Computed properties of Ag2BiSbSe4 (Cmme)

Ag2BiSbSe4 was built from Ag2InSbSe4 (I-4m2) by rearranging the Ag and Sb atoms into a pattern of space group Cmme, then replacing In by Bi.

How was it computed?
We optimised the atoms and lattice with plane-wave r2SCAN in VASP, keeping the symmetry. We then ran the hybrid HSE06 (VASP) on the result. For comparison we relaxed it with PBEsol (VASP) and the machine-learned potential PET-MAD-S 1.6.

Computing times, on virtual CPUs of a shared AMD EPYC server
Method | k-points | One run
r2SCAN (VASP) | 5×5×4 | not given
r2SCAN (GPAW) | 5×5×4 | 23 min on 8 CPUs
PBEsol (VASP) | 5×5×4 | not given
OFR2 (VASP) | 5×5×4 | not given
HSE06 (VASP) | 6×6×4 | not given
PET-MAD-S 1.6 | n/a | under 1 s on 1 CPU
One run is the wall time to compute the 16-atom cell from scratch, at fixed geometry with those k-points, plus any analysis of its bands, orbitals and charges, which differs between methods. HSE06 (VASP) takes its exact exchange from every second k-point along each axis.

A machine-learned potential finds that this structure, once disturbed, distorts and gains at least 16 meV per atom. HSE06 tends to make a metal's bands too wide and its moments too large, so a GGA is often nearer to measurement. The density of states is a broadened average over interpolated bands, and can be 20% or more from the value at the Fermi level itself.

Where are the atoms?
The crystal is orthorhombic, Cmme (No. 67), with a = 8.224 Å, b = 11.550 Å, c = 8.233 Å. Its sites are Se 8m (0, 0.5030, 0.247), 4f (1/4, 1/4, 1/2), 4e (1/4, 1/4, 0); Ag 4g (0, 1/4, 0.739), 4b (1/4, 0, 1/2); Sb 4a (1/4, 0, 0); Bi 4g (0, 1/4, 0.261).

What does the calculation predict?
Property | r2SCAN | HSE06 | PBEsol | PET-MAD-S 1.6
Formation energy (eV/atom) | −0.231 | n/a | −0.184 | −0.236
Volume per atom (Å³) | 24.44 | n/a | 23.42 | 24.56
Bulk modulus (GPa) | n/a | n/a | n/a | 60
Density of states within 0.4 eV of E_F (states/eV per atom) | 0.16 | 0.08 | 0.22 | n/a

It has no band gap in r2SCAN, and the states at the Fermi level are mainly Se p and Ag d. It has none in HSE06 either.

What is known of its stability?
At 0 K, PET-MAD-S 1.6 finds it unstable, with imaginary vibration at the zone centre (down to 66i cm⁻¹).